Relaxed structures: HfNi6Sb

In HfNi6Sb, one Hf atom in 4 was replaced by Zr or Ta. All runs used one cell of 32 atoms, in which the atoms and the lattice relaxed.

HfNi6Sb (P4/mmm), relaxed in HSE06:
{"group": "P4/mmm", "cell": {"a": 3.698, "c": 7.331}, "sites": [["Hf", "1a", 0, 0, 0], ["Ni", "1c", 0.5, 0.5, 0], ["Ni", "1d", 0.5, 0.5, 0.5], ["Ni", "4i", 0, 0.5, 0.2509], ["Sb", "1b", 0, 0, 0.5]]}

HfNi6Sb (P4/mmm), relaxed in HISS:
{"group": "P4/mmm", "cell": {"a": 3.681, "c": 7.286}, "sites": [["Hf", "1a", 0, 0, 0], ["Ni", "1c", 0.5, 0.5, 0], ["Ni", "1d", 0.5, 0.5, 0.5], ["Ni", "4i", 0, 0.5, 0.2516], ["Sb", "1b", 0, 0, 0.5]]}

Zr substituting for Hf in HfNi6Sb (P4/mmm), 1 in 4, relaxed in r2SCAN:
{"group": "I4/mmm", "cell": {"a": 7.411, "c": 14.692}, "sites": [["Hf", "2b", 0, 0, 0.5], ["Hf", "4c", 0, 0.5, 0], ["Ni", "8f", 0.25, 0.25, 0.25], ["Ni", "8h", 0.2494, 0.2494, 0.5], ["Ni", "16n", 0, 0.2497, 0.3747], ["Ni", "16n", 0, 0.251, 0.1255], ["Sb", "4d", 0, 0.5, 0.25], ["Sb", "4e", 0, 0, 0.2497], ["Zr", "2a", 0, 0, 0]]}

Zr substituting for Hf in HfNi6Sb (P4/mmm), 1 in 4, relaxed in PBEsol:
{"group": "I4/mmm", "cell": {"a": 7.381, "c": 14.648}, "sites": [["Hf", "2b", 0, 0, 0.5], ["Hf", "4c", 0, 0.5, 0], ["Ni", "8f", 0.25, 0.25, 0.25], ["Ni", "8h", 0.2496, 0.2496, 0.5], ["Ni", "16n", 0, 0.2498, 0.3749], ["Ni", "16n", 0, 0.2508, 0.1253], ["Sb", "4d", 0, 0.5, 0.25], ["Sb", "4e", 0, 0, 0.2497], ["Zr", "2a", 0, 0, 0]]}

Zr substituting for Hf in HfNi6Sb (P4/mmm), 1 in 4, relaxed in HSE06:
{"group": "I4/mmm", "cell": {"a": 7.402, "c": 14.661}, "sites": [["Hf", "2b", 0, 0, 0.5], ["Hf", "4c", 0, 0.5, 0], ["Ni", "8f", 0.25, 0.25, 0.25], ["Ni", "8h", 0.2498, 0.2498, 0.5], ["Ni", "16n", 0, 0.2498, 0.3745], ["Ni", "16n", 0, 0.2506, 0.1256], ["Sb", "4d", 0, 0.5, 0.25], ["Sb", "4e", 0, 0, 0.2497], ["Zr", "2a", 0, 0, 0]]}

Zr substituting for Hf in HfNi6Sb (P4/mmm), 1 in 4, relaxed in HISS:
{"group": "I4/mmm", "cell": {"a": 7.367, "c": 14.573}, "sites": [["Hf", "2b", 0, 0, 0.5], ["Hf", "4c", 0, 0.5, 0], ["Ni", "8f", 0.25, 0.25, 0.25], ["Ni", "8h", 0.2497, 0.2497, 0.5], ["Ni", "16n", 0, 0.2497, 0.3742], ["Ni", "16n", 0, 0.2507, 0.126], ["Sb", "4d", 0, 0.5, 0.25], ["Sb", "4e", 0, 0, 0.2497], ["Zr", "2a", 0, 0, 0]]}

Ta substituting for Hf in HfNi6Sb (P4/mmm), 1 in 4, relaxed in r2SCAN:
{"group": "I4/mmm", "cell": {"a": 7.388, "c": 14.673}, "sites": [["Hf", "2b", 0, 0, 0.5], ["Hf", "4c", 0, 0.5, 0], ["Ni", "8f", 0.25, 0.25, 0.25], ["Ni", "8h", 0.2468, 0.2468, 0], ["Ni", "16n", 0, 0.2459, 0.1233], ["Ni", "16n", 0, 0.2509, 0.3754], ["Sb", "4d", 0, 0.5, 0.25], ["Sb", "4e", 0, 0, 0.2513], ["Ta", "2a", 0, 0, 0]]}

Ta substituting for Hf in HfNi6Sb (P4/mmm), 1 in 4, relaxed in PBEsol:
{"group": "I4/mmm", "cell": {"a": 7.361, "c": 14.629}, "sites": [["Hf", "2b", 0, 0, 0.5], ["Hf", "4c", 0, 0.5, 0], ["Ni", "8f", 0.25, 0.25, 0.25], ["Ni", "8h", 0.2469, 0.2469, 0], ["Ni", "16n", 0, 0.2461, 0.1233], ["Ni", "16n", 0, 0.2509, 0.3755], ["Sb", "4d", 0, 0.5, 0.25], ["Sb", "4e", 0, 0, 0.2512], ["Ta", "2a", 0, 0, 0]]}

Ta substituting for Hf in HfNi6Sb (P4/mmm), 1 in 4, relaxed in HSE06:
{"group": "I4/mmm", "cell": {"a": 7.383, "c": 14.63}, "sites": [["Hf", "2b", 0, 0, 0.5], ["Hf", "4c", 0, 0.5, 0], ["Ni", "8f", 0.25, 0.25, 0.25], ["Ni", "8h", 0.2466, 0.2466, 0], ["Ni", "16n", 0, 0.2457, 0.1233], ["Ni", "16n", 0, 0.2511, 0.3753], ["Sb", "4d", 0, 0.5, 0.25], ["Sb", "4e", 0, 0, 0.2513], ["Ta", "2a", 0, 0, 0]]}

Ta substituting for Hf in HfNi6Sb (P4/mmm), 1 in 4, relaxed in HISS:
{"group": "I4/mmm", "cell": {"a": 7.349, "c": 14.539}, "sites": [["Hf", "2b", 0, 0, 0.5], ["Hf", "4c", 0, 0.5, 0], ["Ni", "8f", 0.25, 0.25, 0.25], ["Ni", "8h", 0.2465, 0.2465, 0], ["Ni", "16n", 0, 0.2458, 0.1236], ["Ni", "16n", 0, 0.2511, 0.375], ["Sb", "4d", 0, 0.5, 0.25], ["Sb", "4e", 0, 0, 0.2513], ["Ta", "2a", 0, 0, 0]]}
